ZrSi2Ge3 (P3m1)

This crystal was derived from SnSi2Ge3 (P3m1; itself made from SiGe by substitution) by replacing Sn by Zr.

PBE: plane-wave DFT (Quantum ESPRESSO), gave the structure
HSE06: hybrid DFT (VASP), at the PBE geometry
PET-OMat-S: machine-learned potential, relaxed for itself
PBEsol: plane-wave DFT (VASP), relaxed for itself

Computing times, on virtual CPUs of a shared server
Method | k-points | One run
PBE (Quantum ESPRESSO) | 10×10×4 | 1.9 min on 6 CPUs
PBEsol (VASP) | 10×10×4 | not given
HSE06 (VASP) | 6×6×2 | not given
PET-OMat-S | n/a | under 1 s on 1 CPU
One run is the wall time to compute the 6-atom cell from scratch, at fixed geometry with those k-points, plus any analysis of its bands, orbitals and charges, which differs between methods.

A machine-learned potential finds that this structure, once disturbed, distorts and gains at least 175 meV per atom.

Band gap (eV): PBE gives 0.22, HSE06 gives 0.63, PBEsol gives 0.15
Formation energy (eV/atom): PBE gives 0.184, PET-OMat-S gives 0.183, PBEsol gives 0.202
Volume per atom (Å³): PBE gives 24.17, PET-OMat-S gives 24.11, PBEsol gives 23.54

At 0 K, PET-OMat-S finds it unstable, with imaginary vibration at the zone centre (down to 26i cm⁻¹). In PBE it is unstable against its elements.

The crystal is trigonal (P3m1). Its primitive cell in extended XYZ format, in Å:
6
Lattice="1.9981 -3.4607 0 -3.9961 0 0 0 0 -10.488" pbc="T T T"
Si 0 0 -10.375
Si 0 -2.307 -7.156
Ge 0 -2.307 -9.595
Ge -1.998 -1.154 -6.33
Ge 0 0 -2.304
Zr -1.998 -1.154 -3.57

Zr has 4 Ge at 2.63 to 2.76 Å; Si has 4 Ge at 2.42 to 2.45 Å.